Orthorhombic TiVGe from first principles

The starting structure is a calculated one from the Alexandria database (agm002322675).

Method
r2SCAN: meta-GGA DFT (VASP), gave the structure
PBEsol: plane-wave DFT (Quantum ESPRESSO), relaxed for itself
PET-MAD-S 1.6: machine-learned potential, relaxed for itself
OFR2: meta-GGA DFT (VASP), at the r2SCAN geometry

Computing times, on virtual CPUs of a shared Intel Xeon server
Method | k-points | One run
r2SCAN (VASP) | 5×9×4 | not given
PBEsol (Quantum ESPRESSO) | 5×9×4 | 2.8 min on 8 CPUs
OFR2 (VASP) | 5×9×4 | not given
PET-MAD-S 1.6 | n/a | under 1 s on 1 CPU
One run is the wall time to compute the 12-atom cell from scratch, at fixed geometry with those k-points, plus any analysis of its bands, orbitals and charges, which differs between methods.

OFR2 is an orbital-free form of r2SCAN, made for metals, which takes the density's Laplacian in place of the kinetic energy density. The density of states is a broadened average over interpolated bands, and can be 20% or more from the value at the Fermi level itself.

Structure
The crystal is orthorhombic (Pnma). Its primitive cell in POSCAR format:
TiVGe
1.0
6.6251 0 0
0 3.3796 0
0 0 8.0206
Ti V Ge
4 4 4
Direct
0.5567 0.25 0.6656
0.4433 0.75 0.3344
0.9433 0.75 0.1656
0.0567 0.25 0.8344
0.6224 0.25 0.0596
0.3776 0.75 0.9404
0.8776 0.75 0.5596
0.1224 0.25 0.4404
0.7436 0.25 0.36
0.2564 0.75 0.64
0.7564 0.75 0.86
0.2436 0.25 0.14

Stability
At 0 K, PET-MAD-S 1.6 finds no imaginary vibration in a supercell of 24 atoms.

Properties
Property | Method and value
Formation energy (eV/atom) | r2SCAN gives −0.621, PBEsol gives −0.619, PET-MAD-S 1.6 gives −0.628
Volume per atom (Å³) | r2SCAN gives 14.97, PBEsol gives 14.61, PET-MAD-S 1.6 gives 15.07
Bulk modulus (GPa) | PET-MAD-S 1.6 gives 142
Density of states within 0.4 eV of E_F (states/eV per atom) | r2SCAN gives 0.61, PBEsol gives 0.66, OFR2 gives 0.66

It has no band gap in r2SCAN, and the states at the Fermi level are mainly V d and Ti d.